Computed properties of Sr2CrPbO6 (Fm-3m)

Sr2CrPbO6 was derived from Sr2CrSnO6 (Fm-3m) by replacing Sn by Pb.

The geometry is from r2SCAN (VASP, 520 eV cutoff) under symmetry constraints. Single-point runs followed with LDA+U (GPAW; U = 3.7 eV on Cr 3d). Values from the machine-learned potential SevenNet-0 follow a separate relaxation.

Computing times, on virtual CPUs of a shared Intel Xeon server
Method | k-points | One run
r2SCAN (VASP) | 7×7×7 | not given
r2SCAN (GPAW) | 7×7×7 | 2.9 min on 8 CPUs
LDA+U (GPAW) | 7×7×7 | 4.2 min on 2 CPUs
r2SCAN+rVV10 (VASP) | 7×7×7 | not given
HSE06 (VASP) | 4×4×4 | not given
SevenNet-0 | n/a | under 1 s on 1 CPU
One run is the wall time to compute the 10-atom cell from scratch, at fixed geometry with those k-points, plus any analysis of its bands, orbitals and charges, which differs between methods.

A machine-learned potential finds that this structure, once disturbed, distorts and gains at least 47 meV per atom. The density of states is a broadened average over interpolated bands, and can be 20% or more from the value at the Fermi level itself. Bulk Sr2CrPbO6 was computed with parallel spins. At its relaxed geometry under PBEsol, one antiparallel start ends about 75 meV per magnetic atom higher, and no other order was tried. A review of the runs doubts the spin moment per atom from LDA+U (GPAW), as the smearing may have much effect on the result.

Formation energy (eV/atom): r2SCAN gives −2.214
Spin moment per atom (μB): r2SCAN gives 0.20, LDA+U gives 0.21
Volume per atom (Å³): r2SCAN gives 13.06, SevenNet-0 gives 13.63
Density of states at E_F (states/eV per atom): r2SCAN gives 0.49, LDA+U gives 0.59

It has no band gap in r2SCAN, and the states at the Fermi level are mainly Cr d.

At 0 K, SevenNet-0 finds it unstable, with imaginary vibration at the zone centre (down to 178i cm⁻¹).

The crystal is cubic, Fm-3m (No. 225), with a = 8.054 Å. Its sites are O 24e (0, 0, 0.237); Cr 4a (0, 0, 0); Sr 8c (1/4, 1/4, 1/4); Pb 4b (0, 0, 1/2).